Relaxed structures: CdZnSSe

Biaxial strain was applied to CdZnSSe in the (11-20) plane. Positive strain is tensile. Indices refer to the conventional cell of the ordered crystal (P3m1). The atoms and the rest of the lattice relaxed, so that the only stress is the imposed one.

CdZnSSe (P3m1), relaxed in r2SCAN (VASP):
{"group": "P3m1", "cell": {"a": 4.06, "c": 13.478}, "sites": [["Cd", "1a", 0, 0, 0.7371], ["Cd", "1c", "2/3", "1/3", 0.0164], ["S", "1a", 0, 0, 0.0856], ["S", "1c", "2/3", "1/3", 0.3078], ["Se", "1a", 0, 0, 0.5414], ["Se", "1c", "2/3", "1/3", 0.8209], ["Zn", "1a", 0, 0, 0.2583], ["Zn", "1c", "2/3", "1/3", 0.4808]]}

CdZnSSe (P3m1), relaxed in PBE (CP2K):
{"group": "P3m1", "cell": {"a": 4.118, "c": 13.615}, "sites": [["Cd", "1a", 0, 0, 0.738], ["Cd", "1c", "2/3", "1/3", 0.0167], ["S", "1a", 0, 0, 0.0844], ["S", "1c", "2/3", "1/3", 0.3076], ["Se", "1a", 0, 0, 0.5419], ["Se", "1c", "2/3", "1/3", 0.8204], ["Zn", "1a", 0, 0, 0.2578], ["Zn", "1c", "2/3", "1/3", 0.4815]]}

CdZnSSe (P3m1), -1.5% biaxial strain in the (11-20) plane, relaxed in r2SCAN (VASP):
{"group": "Cm", "cell": {"a": 6.927, "b": 4.126, "c": 13.275, "beta": 90.0}, "sites": [["Cd", "2a", 0.1684, 0.5, 0.0173], ["Cd", "2a", 0.4957, 0.5, 0.7377], ["S", "2a", 0.0068, 0, 0.0849], ["S", "2a", 0.1639, 0.5, 0.3069], ["Se", "2a", 0.0059, 0, 0.5405], ["Se", "2a", 0.1571, 0.5, 0.8202], ["Zn", "2a", 0.169, 0.5, 0.4814], ["Zn", "2a", 0.4999, 0.5, 0.2593]]}

CdZnSSe (P3m1), -1.5% biaxial strain in the (11-20) plane, relaxed in LDA (VASP):
{"group": "Cm", "cell": {"a": 6.801, "b": 4.054, "c": 13.06, "beta": 90.0}, "sites": [["Cd", "2a", 0.1683, 0.5, 0.017], ["Cd", "2a", 0.4982, 0.5, 0.7375], ["S", "2a", 0.007, 0, 0.0846], ["S", "2a", 0.1624, 0.5, 0.3067], ["Se", "2a", 0.0052, 0, 0.5408], ["Se", "2a", 0.1592, 0.5, 0.8204], ["Zn", "2a", 0.1678, 0.5, 0.4819], ["Zn", "2a", 0.4987, 0.5, 0.2593]]}

CdZnSSe (P3m1), -1.5% biaxial strain in the (11-20) plane, relaxed in PBE (CP2K):
{"group": "Cm", "cell": {"a": 7.027, "b": 4.182, "c": 13.409, "beta": 90.0}, "sites": [["Cd", "2a", 0.1685, 0.5, 0.0178], ["Cd", "2a", 0.4977, 0.5, 0.7388], ["S", "2a", 0.0066, 0, 0.0837], ["S", "2a", 0.1645, 0.5, 0.3065], ["Se", "2a", 0.0034, 0, 0.5412], ["Se", "2a", 0.1593, 0.5, 0.8202], ["Zn", "2a", 0.0002, 0, 0.2582], ["Zn", "2a", 0.1666, 0.5, 0.4817]]}

CdZnSSe (P3m1), +1.5% biaxial strain in the (11-20) plane, relaxed in r2SCAN (VASP):
{"group": "Cm", "cell": {"a": 7.138, "b": 4.001, "c": 13.679, "beta": 90.0}, "sites": [["Cd", "2a", 0.3332, 0, 0.9844], ["Cd", "2a", 0.4985, 0.5, 0.2635], ["S", "2a", 0.0045, 0, 0.9138], ["S", "2a", 0.3314, 0, 0.6913], ["Se", "2a", 0.0041, 0, 0.4579], ["Se", "2a", 0.327, 0, 0.1789], ["Zn", "2a", 0.0001, 0, 0.7424], ["Zn", "2a", 0.3345, 0, 0.5196]]}

CdZnSSe (P3m1), +1.5% biaxial strain in the (11-20) plane, relaxed in LDA (VASP):
{"group": "Cm", "cell": {"a": 7.008, "b": 3.927, "c": 13.458, "beta": 90.0}, "sites": [["Cd", "2a", 0, 0, 0.2637], ["Cd", "2a", 0.3333, 0, 0.9848], ["S", "2a", 0.0047, 0, 0.914], ["S", "2a", 0.3301, 0, 0.6915], ["Se", "2a", 0.004, 0, 0.4575], ["Se", "2a", 0.3284, 0, 0.1786], ["Zn", "2a", 0.3339, 0, 0.5194], ["Zn", "2a", 0.499, 0.5, 0.7423]]}

CdZnSSe (P3m1), +1.5% biaxial strain in the (11-20) plane, relaxed in PBE (CP2K):
{"group": "Cm", "cell": {"a": 7.241, "b": 4.063, "c": 13.817, "beta": 90.0}, "sites": [["Cd", "2a", 0.3334, 0, 0.9842], ["Cd", "2a", 0.4992, 0.5, 0.2625], ["S", "2a", 0.0043, 0, 0.9152], ["S", "2a", 0.3316, 0, 0.6915], ["Se", "2a", 0.0032, 0, 0.4575], ["Se", "2a", 0.3281, 0, 0.1796], ["Zn", "2a", 0.3337, 0, 0.5184], ["Zn", "2a", 0.4998, 0.5, 0.7428]]}

CdZnSSe (P3m1), +3% biaxial strain in the (11-20) plane, relaxed in r2SCAN (VASP):
{"group": "Cm", "cell": {"a": 7.244, "b": 3.951, "c": 13.881, "beta": 90.0}, "sites": [["Cd", "2a", 0, 0, 0.2638], ["Cd", "2a", 0.3323, 0, 0.9849], ["S", "2a", 0.0074, 0, 0.9133], ["S", "2a", 0.3282, 0, 0.6906], ["Se", "2a", 0.008, 0, 0.4574], ["Se", "2a", 0.3244, 0, 0.1786], ["Zn", "2a", 0.336, 0, 0.52], ["Zn", "2a", 0.497, 0.5, 0.743]]}

CdZnSSe (P3m1), +3% biaxial strain in the (11-20) plane, relaxed in LDA (VASP):
{"group": "Cm", "cell": {"a": 7.111, "b": 3.875, "c": 13.657, "beta": 90.0}, "sites": [["Cd", "2a", 0.0007, 0, 0.264], ["Cd", "2a", 0.3325, 0, 0.9853], ["S", "2a", 0.008, 0, 0.9135], ["S", "2a", 0.3276, 0, 0.6908], ["Se", "2a", 0.0074, 0, 0.4568], ["Se", "2a", 0.3248, 0, 0.1782], ["Zn", "2a", 0.3346, 0, 0.5199], ["Zn", "2a", 0.4978, 0.5, 0.7432]]}

CdZnSSe (P3m1), +3% biaxial strain in the (11-20) plane, relaxed in PBE (CP2K):
{"group": "Cm", "cell": {"a": 7.348, "b": 4.013, "c": 14.021, "beta": 90.0}, "sites": [["Cd", "2a", 0.3332, 0, 0.9837], ["Cd", "2a", 0.4993, 0.5, 0.2625], ["S", "2a", 0.0078, 0, 0.9138], ["S", "2a", 0.3301, 0, 0.6917], ["Se", "2a", 0.0055, 0, 0.4574], ["Se", "2a", 0.3243, 0, 0.1784], ["Zn", "2a", 0.3339, 0, 0.5214], ["Zn", "2a", 0.4992, 0.5, 0.7429]]}

CdZnSSe (P3m1), +3% biaxial strain in the (11-20) plane, other dimensions held, relaxed in r2SCAN (VASP):
{"group": "Cm", "cell": {"a": 7.244, "b": 4.06, "c": 13.881, "beta": 90.0}, "sites": [["Cd", "2a", 0.0009, 0, 0.2625], ["Cd", "2a", 0.3333, 0, 0.984], ["S", "2a", 0.0042, 0, 0.9142], ["S", "2a", 0.3306, 0, 0.6912], ["Se", "2a", 0.0033, 0, 0.4579], ["Se", "2a", 0.3296, 0, 0.1793], ["Zn", "2a", 0.3339, 0, 0.5197], ["Zn", "2a", 0.4975, 0.5, 0.743]]}

CdZnSSe (P3m1), +3% biaxial strain in the (11-20) plane, other dimensions held, relaxed in LDA (VASP):
{"group": "Cm", "cell": {"a": 7.111, "b": 3.986, "c": 13.657, "beta": 90.0}, "sites": [["Cd", "2a", 0.0004, 0, 0.2627], ["Cd", "2a", 0.3328, 0, 0.9844], ["S", "2a", 0.0039, 0, 0.9146], ["S", "2a", 0.3306, 0, 0.6913], ["Se", "2a", 0.0039, 0, 0.4572], ["Se", "2a", 0.329, 0, 0.179], ["Zn", "2a", 0.3344, 0, 0.5193], ["Zn", "2a", 0.4984, 0.5, 0.7431]]}

CdZnSSe (P3m1), +3% biaxial strain in the (11-20) plane, other dimensions held, relaxed in PBE (CP2K):
{"group": "Cm", "cell": {"a": 7.348, "b": 4.119, "c": 14.021, "beta": 90.0}, "sites": [["Cd", "2a", 0.3333, 0, 0.9839], ["Cd", "2a", 0.4994, 0.5, 0.2619], ["S", "2a", 0.004, 0, 0.9155], ["S", "2a", 0.3322, 0, 0.6913], ["Se", "2a", 0.0029, 0, 0.4575], ["Se", "2a", 0.3284, 0, 0.1803], ["Zn", "2a", 0.3338, 0, 0.5185], ["Zn", "2a", 0.4994, 0.5, 0.7429]]}
